Relaxed structures: Ta2WS4Te2

In Ta2WS4Te2, every Ta atom was replaced by V, Nb or Re. Each began in the structure of Ta2WS4Te2, and the atoms and the lattice relaxed within its symmetry.

Ta2WS4Te2 (P3m1), unstable to distortion according to a learned potential, relaxed in rev-vdW-DF2 (VASP):
{"group": "P3m1", "cell": {"a": 3.373, "c": 19.859}, "sites": [["S", "1a", 0, 0, 0.2332], ["S", "1a", 0, 0, 0.3894], ["S", "1b", "1/3", "2/3", 0.0828], ["S", "1b", "1/3", "2/3", 0.9266], ["Ta", "1a", 0, 0, 0.0049], ["Ta", "1b", "1/3", "2/3", 0.3109], ["Te", "1b", "1/3", "2/3", 0.5467], ["Te", "1b", "1/3", "2/3", 0.7384], ["W", "1a", 0, 0, 0.6427]]}

V2WS4Te2 (P3m1), held on the lattice of Ta2WS4Te2, spin-polarized, relaxed in rev-vdW-DF2 (VASP):
{"group": "P3m1", "cell": {"a": 3.373, "c": 19.859}, "sites": [["S", "1a", 0, 0, 0.2371], ["S", "1a", 0, 0, 0.3817], ["S", "1b", "1/3", "2/3", 0.0823], ["S", "1b", "1/3", "2/3", 0.9372], ["Te", "1b", "1/3", "2/3", 0.5433], ["Te", "1b", "1/3", "2/3", 0.7354], ["V", "1a", 0, 0, 0.0102], ["V", "1b", "1/3", "2/3", 0.309], ["W", "1a", 0, 0, 0.6394]]}
